Relaxed structures: Cu2H2OS

In strained Cu2H2OS, one S atom in 4 was replaced by As or Br. All runs used one cell of 24 atoms, in which the atoms and the lattice normal to the strained plane relaxed.

Cu2H2OS (Pm), under +0.8% of biaxial strain in the (001) plane (on the ordered crystal's own axes), relaxed in PBE (VASP):
{"group": "Pm", "cell": {"a": 4.328, "b": 3.79, "c": 4.354, "beta": 90.27}, "sites": [["Cu", "1a", 0.177, 0, 0.5927], ["Cu", "1b", 0.9438, 0.5, 0.9296], ["H", "1a", 0.6206, 0, 0.1001], ["H", "1b", 0.4013, 0.5, 0.2626], ["O", "1b", 0.1845, 0.5, 0.3249], ["S", "1a", 0.6727, 0, 0.79]]}

As substituting for S in Cu2H2OS (Pm), under +0.8% of biaxial strain in the (001) plane (on the ordered crystal's own axes), 1 in 4, relaxed in PBE (VASP):
24
Lattice="-3.7897 4.3398 4.3504 3.7897 4.3398 4.3504 3.7897 4.3161 -4.4642" pbc="T T T"
Cu 3.79 5.059 -1.869
S 3.79 7.217 -1.057
Cu 1.844 4.126 -0.395
H 0 2.625 0.337
H 3.79 7.02 0.294
H 0 7.006 0.398
H 1.866 6.065 1.153
O 1.917 9.474 1.291
O 5.662 9.474 1.291
O 1.914 5.11 1.353
Cu 3.79 9.466 2.422
Cu 3.79 5.088 2.475
Cu 0 5.039 2.566
As 0 7.199 3.422
S 3.79 7.262 3.351
S 3.79 11.577 3.396
Cu -1.906 4.108 4.037
Cu 1.906 4.108 4.037
Cu 1.946 8.465 3.956
H 0 7.115 4.981
H -1.808 6.086 5.447
H 1.808 6.086 5.447
H 1.924 10.405 5.503
O 1.875 9.449 5.704
